TiV4Si3 (I4/mcm)

The starting structure is Materials Project mp-1189475.

Method
VASP relaxed the atoms and the lattice in PBE, with PBE PAW potentials (Si, Ti_pv, V_pv), a 520 eV cutoff, Gaussian smearing of 0.1 eV and 6×6×6 k-points along the computed cell's own vectors. The spins are collinear and spin–orbit coupling is left out, so no moment has an orbital part. An atom's moment is the part within a sphere round it, so the atoms' moments needn't add up to the cell's.

Computing times, on virtual CPUs of a shared server
Method | k-points | Work | Runs | Total CPU time
PBE (VASP) | 6×6×6 | 1 cell of 16 atoms, relaxed | 4 | 3.9 h
A total includes any relaxation, mostly from another method's geometry, and further runs for band edges, spin states, other properties or references, whose cells and meshes can differ.

The PBE formation energy is against the pure elements, each relaxed by the same method, and has no fitted corrections. In a test on known compounds, such values lay typically 0.05 eV per atom from measured enthalpies, and over 0.18 in one case of ten. It doesn't show whether the crystal is stable against other compounds.

Structure
The crystal is tetragonal (I4/mcm). Its 16-atom cell in JSON:
{"lattice_angstrom": [[-4.7684, 4.7684, 2.3644], [4.7684, -4.7684, 2.3644], [4.7684, 4.7684, -2.3644]], "species": ["Si", "Si", "Si", "Si", "Si", "Si", "Ti", "Ti", "V", "V", "V", "V", "V", "V", "V", "V"], "fractional": [[0.6699, 0.1699, 0.8398], [0.3301, 0.8301, 0.1602], [0.1699, 0.3301, 0.5], [0.8301, 0.6699, 0.5], [0.25, 0.25, 0.0], [0.75, 0.75, 0.0], [0.25, 0.75, 0.5], [0.75, 0.25, 0.5], [0.5727, 0.721, 0.2937], [0.4273, 0.279, 0.7063], [0.0727, 0.779, 0.8517], [0.9273, 0.221, 0.1483], [0.279, 0.5727, 0.8517], [0.721, 0.4273, 0.1483], [0.221, 0.0727, 0.2937], [0.779, 0.9273, 0.7063]]}

Spin moments in μB, in the same order of atoms:
PBE: 0.00 0.00 0.00 0.00 0.00 0.00 0.00 0.00 0.00 0.00 0.00 0.00 0.00 0.00 0.00 0.00

Results
Property | Method and value
Net spin moment of the 16-atom cell | PBE gives 0.00 μB
Formation energy | PBE gives −0.557 eV/atom
Volume | PBE gives 13.44 Å³ per atom

In PBE the state given has no atom with a moment of 0.1 μB or more, and no gap or one of under 0.1 eV. Its spins started with sizes of 2.5 μB on V. The crystal was first relaxed from a start with parallel spins, and two other patterns of signs were then tried at that geometry. Both ended with much the same moments as the first. An order that wasn't tried may lie lower. The relaxation kept the symmetry of the atoms and their starting spins. Any distortions of under 0.02 Å were then averaged out.